Relaxed structures: IrBiSe

Films of IrBiSe were cut with (001), (010) or (100) faces. Each has the bulk's composition, and bare surfaces. Indices refer to the conventional cell of the ordered crystal (P21/c). The in-plane lattice was held at the bulk's, and all atoms relaxed.

IrBiSe (P21/c), relaxed in PBEsol (VASP):
{"group": "P2_1/c", "cell": {"a": 6.542, "b": 6.3, "c": 6.548, "beta": 104.73}, "sites": [["Bi", "4e", 0.1441, 0.6331, 0.858], ["Ir", "4e", 0.2695, 0.0158, 0.7569], ["Se", "4e", 0.361, 0.1276, 0.1399]]}

The (001) surface of IrBiSe (P21/c), 9.5 Å film, relaxed in r2SCAN (VASP):
18
Lattice="6.5834 0 0 0 6.3438 0 0 0 20.7284" pbc="T T F"
Bi 6.017 2.298 6.402
Se 2.582 0.86 6.756
Ir 4.817 0.017 7.256
Se 4.052 3.995 7.584
Ir 1.788 3.022 7.696
Bi 0.715 5.482 7.89
Bi 4.722 0.891 9.691
Se 1.249 2.299 9.879
Ir 3.496 3.204 10.192
Ir 0.575 0.032 10.536
Se 2.822 5.471 10.849
Bi 5.933 4.063 11.038
Bi 3.356 2.31 12.839
Ir 2.283 6.193 13.032
Se 0.019 0.823 13.144
Ir 5.837 3.189 13.473
Se 1.489 4.031 13.972
Bi 4.637 5.47 14.327

The (001) surface of IrBiSe (P21/c), 9.5 Å film, relaxed in PBEsol (VASP):
18
Lattice="6.5422 0 0 0 6.3003 0 0 0 20.7284" pbc="T T F"
Bi 6.027 2.268 6.435
Se 2.599 0.859 6.776
Ir 4.812 6.299 7.27
Se 4.07 3.963 7.633
Ir 1.82 2.997 7.733
Bi 0.742 5.444 7.923
Bi 4.698 0.895 9.688
Se 1.234 2.287 9.904
Ir 3.473 3.205 10.142
Ir 0.573 0.055 10.587
Se 2.811 5.437 10.824
Bi 5.889 4.045 11.041
Bi 3.304 2.294 12.805
Ir 2.226 6.147 12.995
Se 6.518 0.813 13.096
Ir 5.775 3.149 13.459
Se 1.447 4.01 13.953
Bi 4.561 5.418 14.293

The (010) surface of IrBiSe (P21/c), 9.5 Å film, relaxed in r2SCAN (VASP):
18
Lattice="6.5977 -0.0092 0 -1.6844 6.3643 0 0 0 20.9782" pbc="T T F"
Bi 2.24 0.876 6.389
Se 4.721 3.989 6.489
Ir 0.314 4.686 7.34
Ir 4.55 1.771 7.552
Se 0.412 2.244 8.064
Bi 2.817 5.43 8.07
Se 3.592 2.281 9.667
Bi -0.498 5.46 9.682
Ir 1.254 1.717 10.425
Ir 3.66 4.638 10.553
Bi 5.411 0.895 11.296
Se 1.321 4.074 11.311
Bi 2.097 0.925 12.908
Se 4.501 4.111 12.914
Ir 0.364 4.584 13.426
Ir 4.599 1.669 13.639
Se 0.192 2.366 14.489
Bi 2.674 5.479 14.589

The (010) surface of IrBiSe (P21/c), 9.5 Å film, relaxed in PBEsol (VASP):
18
Lattice="6.5484 -0.0003 0 -1.6633 6.3273 0 0 0 20.9782" pbc="T T F"
Bi 2.259 0.839 6.413
Se 4.723 3.933 6.478
Ir 0.324 4.625 7.349
Ir 4.54 1.759 7.568
Se 0.42 2.21 8.079
Bi 2.827 5.383 8.073
Se 3.555 2.286 9.664
Bi -0.473 5.424 9.687
Ir 1.241 1.717 10.414
Ir 3.645 4.609 10.564
Bi 5.359 0.903 11.291
Se 1.33 4.041 11.314
Bi 2.058 0.944 12.905
Se 4.465 4.117 12.899
Ir 0.345 4.568 13.41
Ir 4.561 1.702 13.629
Se 0.162 2.394 14.501
Bi 2.626 5.488 14.565

The (100) surface of IrBiSe (P21/c), 12.7 Å film, relaxed in r2SCAN (VASP):
24
Lattice="6.3438 0 0 0 6.5977 0 0 0 23.8308" pbc="T T F"
Bi 5.487 3.034 6.531
Bi 4.029 6.332 6.531
Ir 3.188 2.082 7.687
Ir 6.328 5.381 7.687
Se 0.839 1.111 7.781
Se 2.333 4.41 7.781
Se 4.054 1.407 9.734
Se 5.461 4.705 9.734
Ir 6.266 0.437 10.197
Ir 3.25 3.736 10.197
Bi 0.828 2.863 11
Bi 2.344 6.161 11
Bi 5.516 0.384 12.831
Bi 4 3.683 12.831
Ir 0.078 2.81 13.634
Ir 3.094 6.108 13.634
Se 2.289 1.84 14.097
Se 0.882 5.139 14.097
Se 5.505 2.135 16.049
Se 4.011 5.434 16.049
Ir 3.156 1.164 16.144
Ir 0.016 4.463 16.144
Bi 0.857 0.213 17.299
Bi 2.315 3.512 17.299

The (100) surface of IrBiSe (P21/c), 12.7 Å film, relaxed in PBEsol (VASP):
24
Lattice="6.3003 0 0 0 6.5484 0 0 0 23.8308" pbc="T T F"
Bi 5.43 3.109 6.562
Bi 4.021 6.383 6.562
Ir 3.142 2.166 7.729
Ir 0.008 5.44 7.729
Se 0.833 1.203 7.822
Se 2.317 4.477 7.822
Se 4.031 1.417 9.748
Se 5.42 4.691 9.748
Ir 6.226 0.457 10.17
Ir 3.225 3.731 10.17
Bi 0.823 2.864 11.024
Bi 2.328 6.138 11.024
Bi 5.478 0.359 12.807
Bi 3.973 3.633 12.807
Ir 0.074 2.765 13.661
Ir 3.076 6.04 13.661
Se 2.27 1.805 14.083
Se 0.881 5.08 14.083
Se 5.467 2.019 16.008
Se 3.983 5.294 16.008
Ir 3.158 1.056 16.102
Ir 6.293 4.33 16.102
Bi 0.871 0.113 17.269
Bi 2.28 3.388 17.269
